Relaxed structures: Ba2DyBiO6

In Ba2DyBiO6 at 4 GPa, every Ba atom was replaced by Ca or Sr. Each began in the structure of Ba2DyBiO6, and the atoms and the lattice relaxed at 4 GPa within its symmetry.

Ba2DyBiO6 (Fm-3m), at 4 GPa, spin-polarized, relaxed in r2SCAN (VASP):
{"group": "Fm-3m", "cell": {"a": 8.543}, "sites": [["Ba", "8c", 0.25, 0.25, 0.25], ["Bi", "4b", 0, 0, 0.5], ["Dy", "4a", 0, 0, 0], ["O", "24e", 0, 0, 0.2531]]}

Sr2DyBiO6 (Fm-3m), at 4 GPa, spin-polarized, relaxed in PBEsol (VASP):
{"group": "Fm-3m", "cell": {"a": 8.411}, "sites": [["Bi", "4b", 0, 0, 0.5], ["Dy", "4a", 0, 0, 0], ["O", "24e", 0, 0, 0.2529], ["Sr", "8c", 0.25, 0.25, 0.25]]}
